Relaxed structures: ZrO2

Hydrostatic pressure was applied to ZrO2. The atoms and the lattice relaxed at each pressure.

ZrO2 (Fm-3m), unstable to distortion according to a learned potential, relaxed in PBE (VASP):
{"group": "Fm-3m", "cell": {"a": 5.118}, "sites": [["O", "8c", 0.25, 0.25, 0.25], ["Zr", "4a", 0, 0, 0]]}

ZrO2 (Fm-3m), at 2.5 GPa, relaxed in PBE (VASP):
{"group": "Fm-3m", "cell": {"a": 5.101}, "sites": [["O", "8c", 0.25, 0.25, 0.25], ["Zr", "4a", 0, 0, 0]]}

ZrO2 (Fm-3m), at 2.5 GPa, relaxed in PBEsol (ABINIT):
{"group": "Fm-3m", "cell": {"a": 5.046}, "sites": [["O", "8c", 0.25, 0.25, 0.25], ["Zr", "4a", 0, 0, 0]]}

ZrO2 (Fm-3m), at 5 GPa, relaxed in PBE (VASP):
{"group": "Fm-3m", "cell": {"a": 5.084}, "sites": [["O", "8c", 0.25, 0.25, 0.25], ["Zr", "4a", 0, 0, 0]]}

ZrO2 (Fm-3m), at 5 GPa, relaxed in PBEsol (ABINIT):
{"group": "Fm-3m", "cell": {"a": 5.03}, "sites": [["O", "8c", 0.25, 0.25, 0.25], ["Zr", "4a", 0, 0, 0]]}

ZrO2 (Fm-3m), at 7.5 GPa, relaxed in PBE (VASP):
{"group": "Fm-3m", "cell": {"a": 5.068}, "sites": [["O", "8c", 0.25, 0.25, 0.25], ["Zr", "4a", 0, 0, 0]]}

ZrO2 (Fm-3m), at 7.5 GPa, relaxed in PBEsol (ABINIT):
{"group": "Fm-3m", "cell": {"a": 5.016}, "sites": [["O", "8c", 0.25, 0.25, 0.25], ["Zr", "4a", 0, 0, 0]]}

ZrO2 (Fm-3m), at 10 GPa, relaxed in PBE (VASP):
{"group": "Fm-3m", "cell": {"a": 5.052}, "sites": [["O", "8c", 0.25, 0.25, 0.25], ["Zr", "4a", 0, 0, 0]]}

ZrO2 (Fm-3m), at 10 GPa, relaxed in PBEsol (ABINIT):
{"group": "Fm-3m", "cell": {"a": 5.001}, "sites": [["O", "8c", 0.25, 0.25, 0.25], ["Zr", "4a", 0, 0, 0]]}
